Relaxed structures: Fe6Co5Ni

Shear strain was applied to Fe6Co5Ni between [010] and [100]. The strain is the decrease of the right angle between them, in hundredths of a radian. Only the atoms relaxed in the strained cells.

Fe6Co5Ni (Pmmm), +1.5% shear strain between [010] and [100], spin-polarized, relaxed in PBEsol (VASP):
{"group": "P2/m", "cell": {"a": 2.793, "b": 8.387, "c": 5.617, "beta": 90.86}, "sites": [["Co", "1d", 0.5, 0, 0], ["Co", "2j", 0.5, 0.3341, 0], ["Co", "2l", 0.5, 0.3318, 0.5], ["Fe", "2n", 0.0003, 0.5, 0.2509], ["Fe", "4o", 0.0001, 0.1676, 0.7523], ["Ni", "1g", 0.5, 0, 0.5]]}

Fe6Co5Ni (Pmmm), +3% shear strain between [010] and [100], spin-polarized, relaxed in PBEsol (VASP):
{"group": "P2/m", "cell": {"a": 2.794, "b": 8.387, "c": 5.617, "beta": 91.72}, "sites": [["Co", "1d", 0.5, 0, 0], ["Co", "2j", 0.5, 0.3341, 0], ["Co", "2l", 0.5, 0.3318, 0.5], ["Fe", "2n", 0.0006, 0.5, 0.2509], ["Fe", "4o", 0.0003, 0.1676, 0.7523], ["Ni", "1g", 0.5, 0, 0.5]]}

Fe6Co5Ni (Pmmm), +4.5% shear strain between [010] and [100], spin-polarized, relaxed in PBEsol (VASP):
{"group": "P2/m", "cell": {"a": 2.794, "b": 8.387, "c": 5.618, "beta": 92.58}, "sites": [["Co", "1d", 0.5, 0, 0], ["Co", "2j", 0.5, 0.3341, 0], ["Co", "2l", 0.5, 0.3318, 0.5], ["Fe", "2n", 0.0007, 0.5, 0.2509], ["Fe", "4o", 0.0003, 0.1676, 0.7522], ["Ni", "1g", 0.5, 0, 0.5]]}
